Relaxed structures: BaSrNi4

In BaSrNi4, every Ni atom was replaced by Li or Au. Each began in the structure of BaSrNi4, and the atoms and the lattice relaxed within its symmetry.

BaSrNi4 (Immm), relaxed in BEEF-vdW (VASP):
{"group": "Immm", "cell": {"a": 4.083, "b": 7.076, "c": 9.022}, "sites": [["Ba", "2a", 0, 0, 0], ["Ni", "8l", 0, 0.3333, 0.2463], ["Sr", "2c", 0, 0, 0.5]]}

BaSrNi4 (Immm), relaxed in HSE12s (our DFT code):
{"group": "Immm", "cell": {"a": 4.026, "b": 7.008, "c": 8.757}, "sites": [["Ba", "2a", 0, 0, 0], ["Ni", "8l", 0, 0.3333, 0.2459], ["Sr", "2c", 0, 0, 0.5]]}

BaSrNi4 (Immm), relaxed in HSE06 (our DFT code):
{"group": "Immm", "cell": {"a": 4.014, "b": 6.973, "c": 8.866}, "sites": [["Ba", "2a", 0, 0, 0], ["Ni", "8l", 0, 0.3332, 0.246], ["Sr", "2c", 0, 0, 0.5]]}

BaSrLi4 (Immm), unstable to distortion according to a learned potential, relaxed in PBEsol (our DFT code):
{"group": "Immm", "cell": {"a": 5.254, "b": 8.644, "c": 9.08}, "sites": [["Ba", "2a", 0, 0, 0], ["Li", "8l", 0, 0.2423, 0.3334], ["Sr", "2d", 0, 0.5, 0]]}

BaSrLi4 (Immm), unstable to distortion according to a learned potential, relaxed in r2SCAN+rVV10 (our DFT code):
{"group": "Immm", "cell": {"a": 5.283, "b": 9.011, "c": 9.138}, "sites": [["Ba", "2a", 0, 0, 0], ["Li", "8l", 0, 0.2407, 0.3334], ["Sr", "2d", 0, 0.5, 0]]}

BaSrAu4 (Immm), relaxed in BEEF-vdW (VASP):
{"group": "Immm", "cell": {"a": 4.88, "b": 8.17, "c": 8.587}, "sites": [["Au", "8l", 0, 0.2412, 0.3347], ["Ba", "2a", 0, 0, 0], ["Sr", "2d", 0, 0.5, 0]]}

BaSrAu4 (Immm), relaxed in r2SCAN+rVV10 (our DFT code):
{"group": "Immm", "cell": {"a": 4.733, "b": 7.992, "c": 8.328}, "sites": [["Au", "8l", 0, 0.2397, 0.3346], ["Ba", "2a", 0, 0, 0], ["Sr", "2d", 0, 0.5, 0]]}

BaSrAu4 (Immm), relaxed in HSE12s (our DFT code):
{"group": "Immm", "cell": {"a": 4.811, "b": 8.223, "c": 8.368}, "sites": [["Au", "8l", 0, 0.2424, 0.3336], ["Ba", "2a", 0, 0, 0], ["Sr", "2d", 0, 0.5, 0]]}

BaSrAu4 (Immm), relaxed in HSE06 (our DFT code):
{"group": "Immm", "cell": {"a": 4.805, "b": 8.207, "c": 8.358}, "sites": [["Au", "8l", 0, 0.2423, 0.3336], ["Ba", "2a", 0, 0, 0], ["Sr", "2d", 0, 0.5, 0]]}
